Relaxed structures: SnTe

In SnTe, one Te atom in 16 was replaced by As, Se or Sb. All runs used one cell of 32 atoms, in which the atoms and the lattice relaxed.

As substituting for Te in SnTe (Fm-3m), 1 in 16, relaxed in PBEsol (VASP):
{"group": "Im-3m", "cell": {"a": 12.494}, "sites": [["As", "2a", 0, 0, 0], ["Sn", "8c", 0.25, 0.25, 0.25], ["Sn", "12d", 0, 0.25, 0.5], ["Sn", "12e", 0, 0, 0.2357], ["Te", "6b", 0, 0, 0.5], ["Te", "24h", 0, 0.2498, 0.2498]]}

Se substituting for Te in SnTe (Fm-3m), 1 in 16, relaxed in PBEsol (VASP):
{"group": "R3m", "cell": {"a": 17.737, "c": 10.869}, "sites": [["Se", "3a", 0, 0, 0.5055], ["Sn", "3a", 0, 0, 0.0013], ["Sn", "9b", 0.0797, 0.1594, 0.6603], ["Sn", "9b", 0.1648, 0.0824, 0.3357], ["Sn", "9b", 0.1667, 0.3334, 0.3348], ["Sn", "18c", 0.001, 0.2505, 0.9998], ["Te", "9b", 0.0834, 0.1667, 0.1694], ["Te", "9b", 0.1667, 0.0833, 0.8362], ["Te", "9b", 0.167, 0.334, 0.8359], ["Te", "18c", 0, 0.2499, 0.5029]]}

Sb substituting for Te in SnTe (Fm-3m), 1 in 16, relaxed in PBEsol (VASP):
{"group": "Im-3m", "cell": {"a": 12.535}, "sites": [["Sb", "2a", 0, 0, 0], ["Sn", "8c", 0.25, 0.25, 0.25], ["Sn", "12d", 0, 0.25, 0.5], ["Sn", "12e", 0, 0, 0.2442], ["Te", "6b", 0, 0, 0.5], ["Te", "24h", 0, 0.25, 0.25]]}
